Monoclinic PtZrTaNbS8 from first principles

This crystal was derived from HfZrTa2S8 (P2/m; itself made from HfS2 by substitution) by making a 1 + 1 superlattice of Ta and Nb (001) planes (on the ordered crystal's own axes), then replacing Hf by Pt.

We optimised the atoms and lattice with plane-wave PBE+D3(BJ) in VASP, keeping the symmetry.

Computing times, on virtual CPUs of a shared server
Method | k-points | One run
PBE+D3(BJ) (VASP) | 9×5×3 | 3.7 min on 2 CPUs
r2SCAN+rVV10 (VASP) | 9×5×3 | 5 min on 4 CPUs
One run is the wall time to compute the 12-atom cell from scratch, at fixed geometry with those k-points, plus any analysis of its bands, orbitals and charges, which differs between methods.

A machine-learned potential finds that this structure, once disturbed, distorts and gains at least 17 meV per atom. The density of states is a broadened average over interpolated bands, and can be 20% or more from the value at the Fermi level itself. The formation energy's elemental references include the S8 molecule.

{"space_group": "P2/m (No. 10)", "abc_angstrom": [5.998, 3.465, 11.212], "angles": [90, 90.28, 90], "sites": [["S", "2n", 0.1559, 0.5, 0.3646], ["S", "2m", 0.34, 0, 0.1224], ["S", "2n", 0.8277, 0.5, 0.1278], ["S", "2m", 0.3235, 0, 0.635], ["Zr", "1h", 0.5, 0.5, 0.5], ["Pt", "1e", 0.5, 0.5, 0], ["Nb", "1a", 0, 0, 0], ["Ta", "1c", 0, 0, 0.5]]}

Property | PBE+D3(BJ)
Formation energy (eV/atom) | −1.011
Volume per atom (Å³) | 19.42
Density of states within 0.4 eV of E_F (states/eV per atom) | 0.42

It has no band gap in PBE+D3(BJ).